Relaxed structures: AlBN2

In AlBN2, every Al atom was replaced by Sc or In. Each began in the structure of AlBN2, and the atoms and the lattice relaxed within its symmetry.

ScBN2 (P3m1), unstable to distortion according to a learned potential, relaxed in r2SCAN:
{"group": "P3m1", "cell": {"a": 2.996, "c": 20.391}, "sites": [["B", "1a", 0, 0, 0.0301], ["B", "1a", 0, 0, 0.2332], ["B", "1c", "2/3", "1/3", 0.1315], ["B", "1c", "2/3", "1/3", 0.3345], ["N", "1a", 0, 0, 0.158], ["N", "1a", 0, 0, 0.36], ["N", "1a", 0, 0, 0.6602], ["N", "1a", 0, 0, 0.9575], ["N", "1c", "2/3", "1/3", 0.0564], ["N", "1c", "2/3", "1/3", 0.2592], ["N", "1c", "2/3", "1/3", 0.5111], ["N", "1c", "2/3", "1/3", 0.8094], ["Sc", "1a", 0, 0, 0.4635], ["Sc", "1a", 0, 0, 0.7617], ["Sc", "1c", "2/3", "1/3", 0.6126], ["Sc", "1c", "2/3", "1/3", 0.9111]]}

ScBN2 (P3m1), unstable to distortion according to a learned potential, relaxed in PBEsol:
{"group": "P3m1", "cell": {"a": 2.969, "c": 20.378}, "sites": [["B", "1a", 0, 0, 0.0308], ["B", "1a", 0, 0, 0.2336], ["B", "1c", "2/3", "1/3", 0.1321], ["B", "1c", "2/3", "1/3", 0.3348], ["N", "1a", 0, 0, 0.158], ["N", "1a", 0, 0, 0.3596], ["N", "1a", 0, 0, 0.6601], ["N", "1a", 0, 0, 0.9578], ["N", "1c", "2/3", "1/3", 0.0566], ["N", "1c", "2/3", "1/3", 0.2591], ["N", "1c", "2/3", "1/3", 0.5109], ["N", "1c", "2/3", "1/3", 0.8093], ["Sc", "1a", 0, 0, 0.4631], ["Sc", "1a", 0, 0, 0.7613], ["Sc", "1c", "2/3", "1/3", 0.6122], ["Sc", "1c", "2/3", "1/3", 0.9108]]}

InBN2 (P3m1), unstable to distortion according to a learned potential, relaxed in r2SCAN:
{"group": "P3m1", "cell": {"a": 3.053, "c": 20.843}, "sites": [["B", "1a", 0, 0, 0.0324], ["B", "1a", 0, 0, 0.2311], ["B", "1c", "2/3", "1/3", 0.1316], ["B", "1c", "2/3", "1/3", 0.3306], ["In", "1a", 0, 0, 0.4588], ["In", "1a", 0, 0, 0.7611], ["In", "1c", "2/3", "1/3", 0.61], ["In", "1c", "2/3", "1/3", 0.912], ["N", "1a", 0, 0, 0.1593], ["N", "1a", 0, 0, 0.3564], ["N", "1a", 0, 0, 0.6619], ["N", "1a", 0, 0, 0.9626], ["N", "1c", "2/3", "1/3", 0.0599], ["N", "1c", "2/3", "1/3", 0.2586], ["N", "1c", "2/3", "1/3", 0.5108], ["N", "1c", "2/3", "1/3", 0.813]]}

InBN2 (P3m1), unstable to distortion according to a learned potential, relaxed in PBEsol:
{"group": "P3m1", "cell": {"a": 3.032, "c": 20.856}, "sites": [["B", "1a", 0, 0, 0.0333], ["B", "1a", 0, 0, 0.2314], ["B", "1c", "2/3", "1/3", 0.1322], ["B", "1c", "2/3", "1/3", 0.3307], ["In", "1a", 0, 0, 0.458], ["In", "1a", 0, 0, 0.7608], ["In", "1c", "2/3", "1/3", 0.6095], ["In", "1c", "2/3", "1/3", 0.912], ["N", "1a", 0, 0, 0.1593], ["N", "1a", 0, 0, 0.3556], ["N", "1a", 0, 0, 0.6619], ["N", "1a", 0, 0, 0.9632], ["N", "1c", "2/3", "1/3", 0.0602], ["N", "1c", "2/3", "1/3", 0.2582], ["N", "1c", "2/3", "1/3", 0.5105], ["N", "1c", "2/3", "1/3", 0.8132]]}

ScBN2 (P3m1), held on the lattice of AlBN2, relaxed in r2SCAN:
{"group": "P3m1", "cell": {"a": 2.841, "c": 18.675}, "sites": [["B", "1a", 0, 0, 0.0324], ["B", "1a", 0, 0, 0.2356], ["B", "1c", "2/3", "1/3", 0.1336], ["B", "1c", "2/3", "1/3", 0.3372], ["N", "1a", 0, 0, 0.1576], ["N", "1a", 0, 0, 0.3581], ["N", "1a", 0, 0, 0.6594], ["N", "1a", 0, 0, 0.9574], ["N", "1c", "2/3", "1/3", 0.0557], ["N", "1c", "2/3", "1/3", 0.259], ["N", "1c", "2/3", "1/3", 0.5098], ["N", "1c", "2/3", "1/3", 0.8092], ["Sc", "1a", 0, 0, 0.4617], ["Sc", "1a", 0, 0, 0.761], ["Sc", "1c", "2/3", "1/3", 0.6114], ["Sc", "1c", "2/3", "1/3", 0.9109]]}

ScBN2 (P3m1), held on the lattice of AlBN2, relaxed in PBEsol:
{"group": "P3m1", "cell": {"a": 2.836, "c": 18.723}, "sites": [["B", "1a", 0, 0, 0.0329], ["B", "1a", 0, 0, 0.2361], ["B", "1c", "2/3", "1/3", 0.134], ["B", "1c", "2/3", "1/3", 0.3376], ["N", "1a", 0, 0, 0.1576], ["N", "1a", 0, 0, 0.3579], ["N", "1a", 0, 0, 0.6593], ["N", "1a", 0, 0, 0.9575], ["N", "1c", "2/3", "1/3", 0.0558], ["N", "1c", "2/3", "1/3", 0.2589], ["N", "1c", "2/3", "1/3", 0.5097], ["N", "1c", "2/3", "1/3", 0.809], ["Sc", "1a", 0, 0, 0.4614], ["Sc", "1a", 0, 0, 0.7607], ["Sc", "1c", "2/3", "1/3", 0.6111], ["Sc", "1c", "2/3", "1/3", 0.9106]]}
